Relaxed structures: GaAl6P2As5

In GaAl6P2As5, every Ga atom was replaced by B or In. Each began in the structure of GaAl6P2As5, and the atoms and the lattice relaxed within its symmetry.

GaAl6P2As5 (Imm2), relaxed in PBEsol (VASP):
{"group": "Imm2", "cell": {"a": 3.975, "b": 3.975, "c": 39.254}, "sites": [["Al", "2a", 0, 0, 0.0025], ["Al", "2a", 0, 0, 0.1427], ["Al", "2a", 0, 0, 0.2833], ["Al", "2a", 0, 0, 0.4295], ["Al", "2a", 0, 0, 0.7103], ["Al", "2a", 0, 0, 0.8564], ["As", "2b", 0, 0.5, 0.2468], ["As", "2b", 0, 0.5, 0.3929], ["As", "2b", 0, 0.5, 0.5389], ["As", "2b", 0, 0.5, 0.8199], ["As", "2b", 0, 0.5, 0.966], ["Ga", "2a", 0, 0, 0.5753], ["P", "2b", 0, 0.5, 0.109], ["P", "2b", 0, 0.5, 0.6765]]}

BAl6P2As5 (Imm2), relaxed in PBEsol (VASP):
{"group": "Imm2", "cell": {"a": 3.855, "b": 3.867, "c": 39.04}, "sites": [["Al", "2b", 0, 0.5, 0.0084], ["Al", "2b", 0, 0.5, 0.1366], ["Al", "2b", 0, 0.5, 0.2821], ["Al", "2b", 0, 0.5, 0.433], ["Al", "2b", 0, 0.5, 0.7067], ["Al", "2b", 0, 0.5, 0.8576], ["As", "2a", 0, 0, 0.2445], ["As", "2a", 0, 0, 0.3954], ["As", "2a", 0, 0, 0.5466], ["As", "2a", 0, 0, 0.8199], ["As", "2a", 0, 0, 0.9709], ["B", "2b", 0, 0.5, 0.5751], ["P", "2a", 0, 0, 0.1013], ["P", "2a", 0, 0, 0.6717]]}

InAl6P2As5 (Imm2), relaxed in PBEsol (VASP):
{"group": "Imm2", "cell": {"a": 4.013, "b": 4.021, "c": 39.681}, "sites": [["Al", "2a", 0, 0, 0.0012], ["Al", "2a", 0, 0, 0.1444], ["Al", "2a", 0, 0, 0.2874], ["Al", "2a", 0, 0, 0.5728], ["Al", "2a", 0, 0, 0.7159], ["Al", "2a", 0, 0, 0.8535], ["As", "2b", 0, 0.5, 0.1086], ["As", "2b", 0, 0.5, 0.2517], ["As", "2b", 0, 0.5, 0.5371], ["As", "2b", 0, 0.5, 0.6802], ["As", "2b", 0, 0.5, 0.966], ["In", "2a", 0, 0, 0.4247], ["P", "2b", 0, 0.5, 0.386], ["P", "2b", 0, 0.5, 0.8205]]}

InAl6P2As5 (Imm2), held on the lattice of GaAl6P2As5, relaxed in r2SCAN (VASP):
{"group": "Imm2", "cell": {"a": 3.973, "b": 3.974, "c": 39.264}, "sites": [["Al", "2b", 0, 0.5, 0.0016], ["Al", "2b", 0, 0.5, 0.1444], ["Al", "2b", 0, 0.5, 0.2871], ["Al", "2b", 0, 0.5, 0.573], ["Al", "2b", 0, 0.5, 0.7158], ["Al", "2b", 0, 0.5, 0.8533], ["As", "2a", 0, 0, 0.1087], ["As", "2a", 0, 0, 0.2514], ["As", "2a", 0, 0, 0.5373], ["As", "2a", 0, 0, 0.6801], ["As", "2a", 0, 0, 0.9665], ["In", "2b", 0, 0.5, 0.4249], ["P", "2a", 0, 0, 0.3858], ["P", "2a", 0, 0, 0.8202]]}

InAl6P2As5 (Imm2), held on the lattice of GaAl6P2As5, relaxed in PBEsol (VASP):
{"group": "Imm2", "cell": {"a": 3.975, "b": 3.975, "c": 39.254}, "sites": [["Al", "2b", 0, 0.5, 0.1465], ["Al", "2b", 0, 0.5, 0.284], ["Al", "2b", 0, 0.5, 0.4271], ["Al", "2b", 0, 0.5, 0.7126], ["Al", "2b", 0, 0.5, 0.8556], ["Al", "2b", 0, 0.5, 0.9987], ["As", "2a", 0, 0, 0.2483], ["As", "2a", 0, 0, 0.3914], ["As", "2a", 0, 0, 0.5339], ["As", "2a", 0, 0, 0.8198], ["As", "2a", 0, 0, 0.9629], ["In", "2b", 0, 0.5, 0.5753], ["P", "2a", 0, 0, 0.1141], ["P", "2a", 0, 0, 0.6795]]}
